Relaxed structures: GaAlSb2

One point defect at a time was put into GaAlSb2: Ga-on-Al antisite (site 1 of 2); Sb vacancy (site 1 of 2); H interstitial. The perfect cell has 24 atoms. Its lattice was held, and the atoms relaxed.

GaAlSb2 (C222), relaxed in r2SCAN (our DFT code):
{"group": "C222", "cell": {"a": 6.156, "b": 18.47, "c": 6.157}, "sites": [["Al", "2b", 0, 0.5, 0], ["Al", "4h", 0, 0.3331, 0.5], ["Ga", "2d", 0, 0, 0.5], ["Ga", "4g", 0, 0.1664, 0], ["Sb", "4k", 0.25, 0.25, 0.2475], ["Sb", "8l", 0.2486, 0.0833, 0.7493]]}

GaAlSb2 (C222), relaxed in PBEsol (our DFT code):
{"group": "C222", "cell": {"a": 6.135, "b": 18.404, "c": 6.135}, "sites": [["Al", "2b", 0, 0.5, 0], ["Al", "4h", 0, 0.333, 0.5], ["Ga", "2d", 0, 0, 0.5], ["Ga", "4g", 0, 0.1663, 0], ["Sb", "4k", 0.25, 0.25, 0.2468], ["Sb", "8l", 0.2483, 0.0833, 0.7491]]}

GaAlSb2 (C222), relaxed in r2SCAN+D3(BJ) (our DFT code):
{"group": "C222", "cell": {"a": 6.125, "b": 18.376, "c": 6.126}, "sites": [["Al", "2b", 0, 0.5, 0], ["Al", "4h", 0, 0.333, 0.5], ["Ga", "2d", 0, 0, 0.5], ["Ga", "4g", 0, 0.1664, 0], ["Sb", "4k", 0.25, 0.25, 0.2473], ["Sb", "8l", 0.2486, 0.0833, 0.7492]]}

GaAlSb2 (started in C222), relaxed in LDA (CP2K):
{"group": "P2", "cell": {"a": 6.079, "b": 6.08, "c": 9.614, "beta": 108.43}, "sites": [["Al", "1c", 0.5, 0, 0], ["Al", "2e", 0.333, 0.5, 0.6661], ["Ga", "1a", 0, 0.5, 0], ["Ga", "2e", 0.1665, 0, 0.3327], ["Sb", "1b", 0, 0.2475, 0.5], ["Sb", "1d", 0.5, 0.7525, 0.5], ["Sb", "2e", 0.1653, 0.7492, 0.8333], ["Sb", "2e", 0.3321, 0.2508, 0.1666]]}

A neutral Ga-on-Al antisite (site 1 of 2) in GaAlSb2 (C222), 24-atom cell, relaxed in r2SCAN (our DFT code):
24
Lattice="6.1557 0 6.1566 -6.1557 0 6.1566 3.0778 -9.2349 0" pbc="T T T"
Sb 1.548 -7.695 1.543
Sb 1.535 -1.533 1.538
Ga 3.078 -9.233 3.078
Al 0.002 -6.154 3.081
Al 3.08 -3.08 3.075
Sb -1.542 -7.703 4.618
Sb 4.607 -7.695 4.614
Sb 1.537 -4.612 4.631
Sb -1.535 -1.532 4.618
Sb 4.626 -1.54 4.614
Ga -3.074 -6.166 6.157
Ga 3.074 -6.16 6.156
Ga -0.004 -3.069 6.157
Ga 6.16 -3.074 6.156
Ga -3.078 0 6.157
Al 3.078 0 6.157
Sb 1.543 -7.702 7.695
Sb -1.539 -4.617 7.68
Sb 4.617 -4.617 7.685
Sb 1.53 -1.539 7.7
Al -0.002 -6.155 9.232
Al 3.076 -3.081 9.238
Ga 0 -0.002 9.235
Sb 1.541 -4.623 10.788

A neutral Ga-on-Al antisite (site 1 of 2) in GaAlSb2 (C222), 24-atom cell, relaxed in PBEsol (our DFT code):
24
Lattice="6.1348 0 6.1355 -6.1348 0 6.1355 3.0674 -9.2021 0" pbc="T T T"
Sb 1.544 -7.668 1.539
Sb 1.529 -1.527 1.533
Ga 3.067 -9.201 3.067
Al 0.002 -6.131 3.071
Al 3.069 -3.07 3.065
Sb -1.538 -7.677 4.602
Sb 4.589 -7.667 4.597
Sb 1.531 -4.595 4.619
Sb -1.53 -1.526 4.602
Sb 4.613 -1.535 4.597
Ga -3.063 -6.146 6.136
Ga 3.062 -6.14 6.136
Ga -0.005 -3.056 6.136
Ga 6.14 -3.062 6.136
Ga -3.067 0 6.135
Al 3.067 0 6.135
Sb -1.534 -4.601 7.65
Sb 1.538 -7.675 7.669
Sb 4.601 -4.601 7.654
Sb 1.523 -1.534 7.675
Al -0.002 -6.132 9.2
Al 3.066 -3.071 9.206
Ga 0 -0.001 9.203
Sb 1.536 -4.607 10.754

A neutral Ga-on-Al antisite (site 1 of 2) in GaAlSb2 (C222), 24-atom cell, relaxed in r2SCAN+D3(BJ) (our DFT code):
24
Lattice="6.1245 0 6.1255 -6.1245 0 6.1255 3.0623 -9.1881 0" pbc="T T T"
Sb 1.54 -7.656 1.536
Sb 1.527 -1.525 1.531
Ga 3.062 -9.186 3.063
Al 0.002 -6.122 3.066
Al 3.064 -3.065 3.06
Sb -1.534 -7.664 4.594
Sb 4.583 -7.656 4.59
Sb 1.529 -4.588 4.609
Sb -1.528 -1.524 4.594
Sb 4.603 -1.532 4.59
Ga -3.058 -6.136 6.126
Ga 3.058 -6.13 6.125
Ga -0.004 -3.052 6.126
Ga 6.129 -3.058 6.125
Ga -3.062 0 6.125
Al 3.062 0 6.125
Sb -1.531 -4.594 7.64
Sb 4.593 -4.594 7.644
Sb 1.535 -7.663 7.656
Sb 1.522 -1.532 7.662
Al -0.002 -6.123 9.185
Al 3.06 -3.066 9.191
Ga 0 -0.002 9.188
Sb 1.533 -4.6 10.735

A neutral Ga-on-Al antisite (site 1 of 2) in GaAlSb2 (C222), 24-atom cell, relaxed in LDA (CP2K):
24
Lattice="6.0789 0 6.0802 -6.0789 0 6.0802 3.0394 -9.1212 0" pbc="T T T"
Sb 1.528 -7.601 1.525
Sb 1.516 -1.515 1.52
Ga 3.039 -9.12 3.04
Al 0.002 -6.078 3.043
Al 3.041 -3.043 3.037
Sb -1.522 -7.608 4.56
Sb 4.55 -7.6 4.556
Sb 1.518 -4.555 4.574
Sb -1.517 -1.514 4.56
Sb 4.568 -1.521 4.556
Ga -3.035 -6.091 6.08
Ga 3.036 -6.085 6.08
Ga -0.004 -3.031 6.08
Ga 6.082 -3.036 6.08
Ga -3.039 0 6.08
Al 3.039 0 6.08
Sb 1.523 -7.606 7.6
Sb -1.52 -4.561 7.584
Sb 4.559 -4.561 7.59
Sb 1.512 -1.52 7.605
Al -0.002 -6.079 9.117
Al 3.037 -3.044 9.124
Ga 0 -0.001 9.12
Sb 1.521 -4.566 10.654

A neutral Sb vacancy (site 1 of 2) in GaAlSb2 (C222), 24-atom cell, spin-polarized, relaxed in r2SCAN (our DFT code):
23
Lattice="6.1557 0 6.1566 -6.1557 0 6.1566 3.0778 -9.2349 0" pbc="T T T"
Sb 1.595 -7.781 1.563
Sb 1.786 -1.743 1.656
Al 3.564 -3.528 3.009
Al 0.017 -6.177 3.072
Ga 0.155 -0.102 3.092
Sb -1.541 -7.716 4.619
Sb 4.581 -7.626 4.625
Sb 1.627 -4.656 4.582
Sb 4.652 -1.609 4.625
Sb -1.537 -1.518 4.619
Ga -3.22 -6.239 6.035
Ga 0.142 -2.996 6.035
Al 3.078 0 6.088
Ga 2.998 -6.204 6.241
Ga 6.236 -3.031 6.241
Al -3.078 0 6.229
Sb 4.617 -4.617 7.685
Sb 1.483 -1.454 7.719
Sb 1.292 -7.492 7.813
Ga 2.923 -9.133 9.248
Al -0.486 -5.707 9.166
Al 3.061 -3.058 9.229
Sb 1.451 -4.579 10.738

A neutral Sb vacancy (site 1 of 2) in GaAlSb2 (C222), 24-atom cell, spin-polarized, relaxed in PBEsol (our DFT code):
23
Lattice="6.1348 0 6.1355 -6.1348 0 6.1355 3.0674 -9.2021 0" pbc="T T T"
Sb 1.589 -7.776 1.58
Sb 1.783 -1.75 1.654
Al 3.566 -3.537 2.946
Al 0.015 -6.151 3.066
Ga 0.168 -0.12 3.097
Sb -1.538 -7.678 4.621
Sb 4.577 -7.583 4.591
Sb 1.633 -4.625 4.556
Sb 4.625 -1.619 4.591
Sb -1.529 -1.524 4.621
Ga -3.214 -6.208 6.048
Ga 0.146 -2.994 6.048
Al 3.067 0 6.054
Ga 2.988 -6.183 6.209
Ga 6.214 -3.019 6.209
Al -3.067 0 6.216
Sb 4.601 -4.601 7.647
Sb 1.479 -1.426 7.715
Sb 1.284 -7.452 7.79
Al -0.498 -5.666 9.082
Ga 2.9 -9.082 9.233
Al 3.053 -3.051 9.202
Sb 1.434 -4.577 10.692

A neutral Sb vacancy (site 1 of 2) in GaAlSb2 (C222), 24-atom cell, spin-polarized, relaxed in r2SCAN+D3(BJ) (our DFT code):
23
Lattice="6.1245 0 6.1255 -6.1245 0 6.1255 3.0623 -9.1881 0" pbc="T T T"
Sb 1.592 -7.751 1.56
Sb 1.782 -1.742 1.644
Al 3.553 -3.521 2.971
Al 0.02 -6.147 3.058
Ga 0.16 -0.113 3.081
Sb -1.536 -7.668 4.604
Sb 4.563 -7.582 4.592
Sb 1.621 -4.625 4.556
Sb 4.624 -1.606 4.592
Sb -1.526 -1.52 4.604
Ga -3.188 -6.186 6.033
Ga 0.126 -3.002 6.033
Al 3.062 0 6.051
Ga 2.984 -6.171 6.203
Ga 6.202 -3.017 6.203
Al -3.062 0 6.194
Sb 4.593 -4.594 7.645
Sb 1.47 -1.437 7.685
Sb 1.28 -7.446 7.769
Al -0.49 -5.667 9.096
Ga 2.902 -9.075 9.207
Al 3.042 -3.041 9.184
Sb 1.441 -4.563 10.682

A neutral Sb vacancy (site 1 of 2) in GaAlSb2 (C222), 24-atom cell, spin-polarized, relaxed in LDA (CP2K) (doubtful):
23
Lattice="6.0789 0 6.0802 -6.0789 0 6.0802 3.0394 -9.1212 0" pbc="T T T"
Sb 1.557 -7.697 1.558
Sb 1.743 -1.712 1.625
Al 3.489 -3.479 2.913
Al 0.005 -6.1 3.046
Ga 0.146 -0.103 3.065
Sb 4.54 -7.516 4.541
Sb 1.607 -4.589 4.523
Sb 4.579 -1.605 4.541
Sb -1.535 -7.604 4.586
Sb -1.504 -1.517 4.586
Ga -3.169 -6.133 6.025
Ga 0.129 -2.988 6.025
Al 3.039 0 5.991
Ga 2.971 -6.125 6.147
Ga 6.147 -2.996 6.147
Al -3.039 0 6.146
Sb 4.559 -4.561 7.585
Sb 1.482 -1.424 7.638
Sb 1.296 -7.409 7.706
Al -0.45 -5.642 8.993
Ga 2.893 -9.018 9.146
Al 3.035 -3.022 9.126
Sb 1.432 -4.532 10.603

A neutral H interstitial in GaAlSb2 (C222), 24-atom cell, relaxed in r2SCAN (our DFT code):
25
Lattice="6.1557 0 6.1566 -6.1557 0 6.1566 3.0778 -9.2349 0" pbc="T T T"
Sb 1.497 -1.522 1.545
Sb 1.549 -7.688 1.566
Ga 3.07 -9.222 3.087
Al 0.033 -6.15 3.109
Al 3.07 -2.993 3.075
Sb 4.621 -7.714 4.621
Sb 1.56 -4.551 4.595
Sb -1.5 -1.565 4.615
Sb -1.471 -7.652 4.698
Sb 4.64 -1.57 4.679
Ga 3.104 -6.096 6.079
Al -3.1 -0.081 6.126
Ga -3.08 -6.153 6.19
Ga 0.019 -3.083 6.182
Ga 6.155 -3.125 6.199
Al 3.1 0 6.187
Sb 1.223 -7.395 7.381
Sb 4.625 -4.668 7.711
Sb -1.592 -4.549 7.695
Sb 1.585 -1.58 7.712
H 2.392 -8.329 8.548
Al 3.108 -3.117 9.246
Al -0.087 -6.072 9.258
Ga 0.218 -0.147 9.457
Sb 1.545 -4.63 10.795

A neutral H interstitial in GaAlSb2 (C222), 24-atom cell, relaxed in PBEsol (our DFT code):
25
Lattice="6.1348 0 6.1355 -6.1348 0 6.1355 3.0674 -9.2021 0" pbc="T T T"
Sb 1.466 -1.536 1.538
Sb 1.539 -7.656 1.559
Ga 3.051 -9.19 3.069
Al 0.039 -6.112 3.099
Al 3.063 -2.971 3.064
Sb 4.602 -7.7 4.597
Sb 1.565 -4.527 4.583
Sb -1.488 -1.581 4.581
Sb -1.425 -7.61 4.718
Sb 4.634 -1.555 4.658
Ga 3.092 -6.09 6.047
Al -3.083 -0.135 6.111
Ga -3.069 -6.131 6.171
Ga 0.021 -3.076 6.161
Ga 6.124 -3.135 6.165
Al 3.089 -0.003 6.163
Sb 1.212 -7.392 7.345
Sb 4.594 -4.66 7.677
Sb -1.591 -4.528 7.665
Sb 1.562 -1.559 7.684
H 2.403 -8.208 8.567
Al -0.097 -6.056 9.218
Al 3.081 -3.109 9.201
Ga 0.238 -0.116 9.447
Sb 1.539 -4.626 10.75

A neutral H interstitial in GaAlSb2 (C222), 24-atom cell, relaxed in r2SCAN+D3(BJ) (our DFT code):
25
Lattice="6.1245 0 6.1255 -6.1245 0 6.1255 3.0623 -9.1881 0" pbc="T T T"
Sb 1.482 -1.519 1.536
Sb 1.54 -7.647 1.556
Ga 3.051 -9.177 3.069
Al 0.035 -6.116 3.093
Al 3.055 -2.974 3.058
Sb 4.596 -7.68 4.595
Sb 1.556 -4.527 4.572
Sb -1.492 -1.564 4.586
Sb -1.452 -7.611 4.683
Sb 4.617 -1.558 4.653
Ga 3.09 -6.071 6.047
Ga 0.019 -3.069 6.149
Al -3.079 -0.094 6.099
Ga -3.064 -6.122 6.158
Ga 6.12 -3.114 6.164
Al 3.083 0.001 6.154
Sb 1.215 -7.361 7.341
Sb 4.598 -4.647 7.671
Sb -1.585 -4.525 7.655
Sb 1.57 -1.566 7.671
H 2.389 -8.257 8.529
Al -0.089 -6.044 9.209
Al 3.086 -3.102 9.194
Ga 0.222 -0.139 9.415
Sb 1.536 -4.61 10.738

A neutral H interstitial in GaAlSb2 (C222), 24-atom cell, relaxed in LDA (CP2K):
25
Lattice="6.0789 0 6.0802 -6.0789 0 6.0802 3.0394 -9.1212 0" pbc="T T T"
Sb 1.524 -7.589 1.543
Sb 1.464 -1.518 1.525
Ga 3.026 -9.109 3.042
Al 3.033 -2.952 3.035
Al 0.035 -6.064 3.067
Sb 1.544 -4.491 4.537
Sb -1.483 -1.559 4.544
Sb 4.563 -7.627 4.557
Sb 4.582 -1.546 4.617
Sb -1.42 -7.548 4.666
Ga 3.062 -6.032 5.996
Al 6.1 -9.12 6.106
Ga -3.044 -6.077 6.111
Ga 6.071 -3.1 6.113
Ga 0.016 -3.047 6.102
Al -3.056 -0.116 6.058
Sb 1.21 -7.328 7.291
Sb 4.556 -4.616 7.611
Sb -1.576 -4.491 7.597
Sb 1.554 -1.549 7.61
H 2.389 -8.15 8.492
Al -0.093 -6.002 9.135
Al 3.056 -3.079 9.119
Ga 0.237 -0.133 9.363
Sb 1.523 -4.58 10.651
